Relaxed structures: TiMo3Se8

In TiMo3Se8, one Se atom in 16 (site 3 of 4) was replaced by P, As or Sb. All runs used one cell of 24 atoms, in which the atoms and the lattice relaxed.

P substituting for Se (site 3 of 4) in TiMo3Se8 (Pmm2), 1 in 16, relaxed in r2SCAN+rVV10:
24
Lattice="-6.6836 0 0 3.3418 -0.0081 5.8256 0 12.7601 -0.0179" pbc="T T T"
Se -5.009 1.644 0.974
Se -1.675 1.644 0.974
Mo -5.026 6.427 0.972
Mo -1.657 6.427 0.972
Se -5.021 11.064 0.96
Se -1.663 11.064 0.96
Ti -3.342 12.73 1.83
Ti 0 12.75 1.835
Se -3.342 4.786 1.949
Se 0 4.753 1.935
P 0 7.858 1.941
Se -3.342 8.054 1.94
Se -3.342 1.573 3.899
Se 0 1.587 3.895
Mo -3.342 6.429 3.878
Mo 0 6.422 3.861
Se -3.342 11.119 3.88
Se 0 11.109 3.865
Se -1.683 4.779 4.842
Se 1.683 4.779 4.842
Se -1.668 8.052 4.852
Se 1.668 8.052 4.852
Mo -1.659 12.721 4.874
Mo 1.659 12.721 4.874

P substituting for Se (site 3 of 4) in TiMo3Se8 (Pmm2), 1 in 16, relaxed in rVV10:
24
Lattice="-6.7801 0 0 3.39 -0.0079 5.9085 0 12.8194 -0.0178" pbc="T T T"
Se -5.081 1.673 0.994
Se -1.699 1.673 0.994
Mo -5.101 6.45 0.984
Mo -1.679 6.45 0.984
Se -5.094 11.109 0.98
Se -1.686 11.109 0.98
Ti 0 0 1.899
Ti -3.39 12.797 1.874
Se 0 4.743 1.958
Se -3.39 4.778 1.972
P 0 7.901 1.964
Se -3.39 8.106 1.963
Mo 0 6.445 3.91
Mo -3.39 6.45 3.929
Se 0 11.144 3.92
Se -3.39 11.156 3.936
Se -3.39 1.612 3.954
Se 0 1.629 3.951
Se -1.706 4.772 4.908
Se 1.706 4.772 4.908
Se -1.692 8.104 4.918
Se 1.692 8.104 4.918
Mo -1.682 12.79 4.937
Mo 1.682 12.79 4.937

As substituting for Se (site 3 of 4) in TiMo3Se8 (Pmm2), 1 in 16, relaxed in r2SCAN+rVV10:
24
Lattice="-6.697 0 0 3.3485 -0.0061 5.8368 0 12.7293 -0.0134" pbc="T T T"
Se -5.02 1.644 0.98
Se -1.677 1.644 0.98
Mo -5.02 6.392 0.962
Mo -1.677 6.392 0.962
Se -5.03 11.038 0.97
Se -1.667 11.038 0.97
Ti -3.349 12.703 1.844
Ti 0 12.721 1.846
Se -3.349 4.753 1.95
Se 0 4.761 1.937
Se -3.349 8.016 1.941
As 0 7.998 1.942
Se -3.349 1.575 3.909
Se 0 1.585 3.909
Mo -3.349 6.394 3.883
Mo 0 6.387 3.885
Se -3.348 11.093 3.894
Se 0 11.088 3.886
Se -1.685 4.747 4.85
Se 1.685 4.747 4.85
Se -1.672 8.016 4.859
Se 1.672 8.016 4.859
Mo -1.668 12.694 4.893
Mo 1.668 12.694 4.893

As substituting for Se (site 3 of 4) in TiMo3Se8 (Pmm2), 1 in 16, relaxed in rVV10:
24
Lattice="-6.7933 0 0 3.3966 -0.0031 5.9207 0 12.8007 -0.0071" pbc="T T T"
Se -5.092 1.67 1
Se -1.701 1.67 1
Mo -5.093 6.419 0.975
Mo -1.7 6.419 0.975
Se -5.103 11.096 0.997
Se -1.69 11.096 0.997
Ti 0 0.001 1.908
Ti -3.397 12.781 1.899
Se -3.397 4.752 1.976
Se 0 4.761 1.964
Se -3.397 8.076 1.966
As 0 8.069 1.967
Mo -3.397 6.423 3.937
Mo 0 6.417 3.938
Se 0 11.136 3.949
Se -3.397 1.617 3.965
Se 0 1.627 3.967
Se -3.397 11.14 3.957
Se -1.708 4.748 4.92
Se 1.708 4.748 4.92
Se -1.696 8.077 4.927
Se 1.696 8.077 4.927
Mo -1.693 12.775 4.962
Mo 1.693 12.775 4.962

Sb substituting for Se (site 3 of 4) in TiMo3Se8 (Pmm2), 1 in 16, relaxed in r2SCAN+rVV10:
24
Lattice="-6.7192 0 0 3.3596 0.0047 5.8575 0 12.7699 0.0113" pbc="T T T"
Mo -5.017 6.362 0.947
Mo -1.703 6.362 0.947
Se -5.039 1.656 0.997
Se -1.681 1.656 0.997
Se -5.046 11.108 1.014
Se -1.673 11.108 1.014
Ti 0 0.018 1.884
Se 0 4.789 1.944
Se -3.36 7.996 1.943
Sb 0 8.258 1.939
Ti -3.36 12.766 1.905
Se -3.36 4.732 1.956
Se -3.36 1.605 3.932
Se 0 1.599 3.946
Mo -3.36 6.376 3.896
Mo 0 6.365 3.92
Se -3.36 11.153 3.939
Se 0 11.168 3.949
Se -1.69 4.73 4.866
Se 1.69 4.73 4.866
Se -1.679 8.004 4.87
Se 1.679 8.004 4.87
Mo -1.691 12.76 4.948
Mo 1.691 12.76 4.948

Sb substituting for Se (site 3 of 4) in TiMo3Se8 (Pmm2), 1 in 16, relaxed in rVV10:
24
Lattice="-6.8086 0 0 3.4043 0.011 5.9399 0 12.8986 0.0251" pbc="T T T"
Se -5.106 1.686 1.014
Se -1.703 1.686 1.014
Mo -5.09 6.413 0.968
Mo -1.718 6.413 0.968
Se -5.111 11.233 1.047
Se -1.698 11.233 1.047
Ti -3.404 0.009 1.948
Ti 0 0.032 1.938
Se -3.404 4.754 1.986
Se 0 4.805 1.976
Se -3.404 8.081 1.972
Sb 0 8.367 1.968
Se -3.404 1.659 3.987
Se 0 1.652 4
Mo -3.404 6.429 3.953
Mo 0 6.42 3.971
Se -3.404 11.258 4.01
Se 0 11.276 4.02
Se -1.71 4.755 4.941
Se 1.71 4.755 4.941
Se -1.702 8.091 4.94
Se 1.702 8.091 4.94
Mo -1.714 0.008 4.991
Mo 1.714 0.008 4.991
